Relaxed structures: SiGe

The crystal structure of SiGe was changed from R3 to zinc blende, wurtzite or NiAs type. The composition was held, and the atoms and the lattice relaxed within each structure's symmetry.

SiGe (R3), relaxed in PBEsol (GPAW):
{"group": "R3", "cell": {"a": 6.775, "c": 19.392}, "sites": [["Ge", "3a", 0, 0, 0.5226], ["Ge", "3a", 0, 0, 0.8518], ["Ge", "3a", 0, 0, 0.9783], ["Ge", "9b", 0.0024, 0.6634, 0.0216], ["Si", "3a", 0, 0, 0.1869], ["Si", "3a", 0, 0, 0.3099], ["Si", "3a", 0, 0, 0.6473], ["Si", "9b", 0.0024, 0.6723, 0.1462]]}
